Computed properties of BaAu4Bi2 (R-3m)

BaAu4Bi2 was derived from BaAu4As2 (R-3m; itself made from SrCu4As2 by substitution) by replacing As by P, then replacing P by Bi.

How was it computed?
PBE: plane-wave DFT (VASP), gave the structure

Computing times, on virtual CPUs of a shared server
Method | k-points | One run
PBE (VASP) | 9×9×9 | 3.6 min on 2 CPUs
r2SCAN (VASP) | 9×9×9 | 4.9 min on 4 CPUs
One run is the wall time to compute the 7-atom cell from scratch, at fixed geometry with those k-points, plus any analysis of its bands, orbitals and charges, which differs between methods.

A machine-learned potential finds that this structure, once disturbed, distorts and gains at least 9 meV per atom. The density of states is a broadened average over interpolated bands, and can be 20% or more from the value at the Fermi level itself.

What does the calculation predict?
Property | PBE
Formation energy (eV/atom) | −0.263
Volume per atom (Å³) | 28.08
Density of states at E_F (states/eV per atom) | 0.34

It has no band gap in PBE, and the states at the Fermi level are mainly Au d and Bi p. Local-orbital PBE in the program SIESTA has no result, as it relaxes the crystal to another structure. The machine-learned potential PET-OMAD-S has no result, as it relaxes the crystal to another structure.

Where are the atoms?
The crystal is trigonal (R-3m). Its primitive cell in fractional coordinates:
a, b, c = 4.93, 4.93, 9.763 Å; α, β, γ = 90°, 104.62°, 120°
Bi 0.5268 0.7634 0.2902
Bi 0.4732 0.2366 0.7098
Ba 0 0 0
Au 0.186 0.593 0.779
Au 0.7314 0.8657 0.5972
Au 0.814 0.407 0.221
Au 0.2686 0.1343 0.4028